Relaxed structures: InBiTe

Films of InBiTe with (010) faces were cut to different thicknesses. Each has the bulk's composition, and bare surfaces. Indices refer to the conventional cell of the ordered crystal (Pnma). The in-plane lattice was held at the bulk's, and all atoms relaxed.

The (010) surface of InBiTe (Pnma), 4.4 Å film, relaxed in r2SCAN:
12
Lattice="5.6041 0 0 0 17.4289 0 0 0 15.2202" pbc="T T F"
Te 1.401 5.208 6.22
Te 1.401 13.922 6.22
Bi 1.401 0.251 6.865
Bi 1.401 8.965 6.865
In 4.203 5.77 7.382
In 4.203 14.484 7.382
In 1.401 2.944 7.838
In 1.401 11.659 7.838
Bi 4.203 8.464 8.355
Bi 4.203 17.178 8.355
Te 4.203 3.507 9
Te 4.203 12.221 9

The (010) surface of InBiTe (Pnma), 4.4 Å film, relaxed in PBEsol:
12
Lattice="5.2271 0 0 0 17.1184 0 0 0 15.2202" pbc="T T F"
Te 1.307 5.249 6.089
Te 1.307 13.808 6.089
Bi 1.307 0.155 6.737
Bi 1.307 8.714 6.737
In 3.92 5.663 7.491
In 3.92 14.222 7.491
In 1.307 2.896 7.729
In 1.307 11.455 7.729
Bi 3.92 8.404 8.483
Bi 3.92 16.964 8.483
Te 3.92 3.31 9.131
Te 3.92 11.87 9.131

The (010) surface of InBiTe (Pnma), 6.7 Å film, relaxed in r2SCAN:
18
Lattice="5.6041 0 0 0 17.4289 0 0 0 17.4403" pbc="T T F"
Te 4.685 6.232 6.463
Te 3.721 14.946 6.463
In 4.371 3.08 6.791
In 4.036 11.795 6.791
Bi 2.478 0.21 7.157
Bi 0.324 8.925 7.157
Te 1.437 2.929 8.72
In 0.75 5.686 8.72
Bi 2.738 7.751 8.72
Te 1.365 11.644 8.72
In 2.053 14.401 8.72
Bi 0.064 16.465 8.72
Bi 2.478 0.21 10.283
Bi 0.324 8.925 10.283
In 4.371 3.08 10.649
In 4.036 11.795 10.649
Te 4.685 6.232 10.978
Te 3.721 14.946 10.978

The (010) surface of InBiTe (Pnma), 6.7 Å film, relaxed in PBEsol:
18
Lattice="5.2271 0 0 0 17.1184 0 0 0 17.4403" pbc="T T F"
Te 4.347 6.091 6.414
Te 3.494 14.65 6.414
In 4.389 2.92 6.717
In 3.452 11.48 6.717
Bi 2.297 0.272 7.135
Bi 0.317 8.831 7.135
Te 1.688 2.962 8.72
In 0.703 5.607 8.72
Bi 2.701 7.646 8.72
Te 0.926 11.521 8.72
In 1.91 14.166 8.72
Bi 5.14 16.205 8.72
Bi 2.297 0.272 10.306
Bi 0.317 8.831 10.306
In 4.389 2.92 10.724
In 3.452 11.48 10.724
Te 4.347 6.091 11.027
Te 3.494 14.65 11.027

The (010) surface of InBiTe (Pnma), 8.9 Å film, relaxed in r2SCAN:
24
Lattice="5.6041 0 0 0 17.4289 0 0 0 19.6605" pbc="T T F"
Te 5.518 5.707 6.451
Te 2.888 14.422 6.451
Bi 0.867 0.619 6.59
Bi 1.935 9.334 6.59
In 5.052 3.041 7.025
In 3.354 11.755 7.025
In 1.798 5.723 8.54
In 1.004 14.437 8.54
Bi 3.608 8.006 8.574
Bi 4.798 16.721 8.574
Te 2.812 3.01 8.786
Te 5.594 11.725 8.786
Te 0.01 5.704 10.875
Te 2.792 14.419 10.875
Bi 0.806 0.708 11.087
In 4.6 2.992 11.12
Bi 1.996 9.422 11.087
In 3.806 11.706 11.12
In 2.25 5.674 12.636
In 0.552 14.388 12.636
Bi 3.669 8.095 13.071
Bi 4.737 16.809 13.071
Te 2.716 3.007 13.21
Te 0.086 11.722 13.21

The (010) surface of InBiTe (Pnma), 8.9 Å film, relaxed in PBEsol:
24
Lattice="5.2271 0 0 0 17.1184 0 0 0 19.6605" pbc="T T F"
Te 4.957 5.77 6.642
Te 2.884 14.33 6.642
Bi 1.228 0.513 6.806
Bi 1.385 9.072 6.806
In 4.868 2.99 6.873
In 2.973 11.55 6.873
Te 2.528 2.658 8.646
In 1.9 5.588 8.58
Bi 3.519 8.102 8.647
Te 0.086 11.218 8.646
In 0.713 14.148 8.58
Bi 4.322 16.661 8.647
Bi 0.905 0.457 11.014
Te 5.142 5.901 11.014
Bi 1.708 9.016 11.014
Te 2.699 14.46 11.014
In 4.514 2.971 11.081
In 3.327 11.53 11.081
In 2.254 5.569 12.788
In 0.359 14.128 12.788
Bi 3.842 8.046 12.854
Bi 3.999 16.605 12.854
Te 2.343 2.789 13.018
Te 0.27 11.348 13.018
